Relaxed structures: WMo

In WMo, every Mo atom was replaced by Nb, Ta or Re. Each began in the structure of WMo, and the atoms and the lattice relaxed within its symmetry.

WMo (Cmmm), relaxed in r2SCAN (VASP):
{"group": "Cmmm", "cell": {"a": 3.152, "b": 4.465, "c": 4.465}, "sites": [["Mo", "2a", 0, 0, 0], ["W", "2c", 0, 0.5, 0.5]]}

WTa (Cmmm), relaxed in r2SCAN (VASP):
{"group": "Cmmm", "cell": {"a": 3.222, "b": 4.609, "c": 4.503}, "sites": [["Ta", "2a", 0, 0, 0], ["W", "2c", 0, 0.5, 0.5]]}

WRe (Cmmm), relaxed in PBE (GPAW):
{"group": "Cmmm", "cell": {"a": 3.142, "b": 4.472, "c": 4.43}, "sites": [["Re", "2a", 0, 0, 0], ["W", "2c", 0, 0.5, 0.5]]}

WNb (Cmmm), held on the lattice of WMo, relaxed in PBE (GPAW):
{"group": "Cmmm", "cell": {"a": 3.167, "b": 4.487, "c": 4.488}, "sites": [["Nb", "2a", 0, 0, 0], ["W", "2c", 0, 0.5, 0.5]]}

WNb (Cmmm), held on the lattice of WMo, relaxed in r2SCAN (VASP):
{"group": "Cmmm", "cell": {"a": 3.152, "b": 4.465, "c": 4.465}, "sites": [["Nb", "2a", 0, 0, 0], ["W", "2c", 0, 0.5, 0.5]]}
